Relaxed structures: SnSb2Te4

In SnSb2Te4, every Sn atom was replaced by Ge or Pb. Each began in the structure of SnSb2Te4, and the atoms and the lattice relaxed within its symmetry.

GeSb2Te4 (R-3m), relaxed in rev-vdW-DF2 (VASP):
{"group": "R-3m", "cell": {"a": 4.286, "c": 41.042}, "sites": [["Ge", "3a", 0, 0, 0], ["Sb", "6c", 0, 0, 0.4236], ["Te", "6c", 0, 0, 0.1323], ["Te", "6c", 0, 0, 0.2921]]}

GeSb2Te4 (R-3m), held on the lattice of SnSb2Te4, relaxed in rev-vdW-DF2 (VASP):
{"group": "R-3m", "cell": {"a": 4.366, "c": 41.511}, "sites": [["Ge", "3a", 0, 0, 0], ["Sb", "6c", 0, 0, 0.4224], ["Te", "6c", 0, 0, 0.13], ["Te", "6c", 0, 0, 0.2926]]}
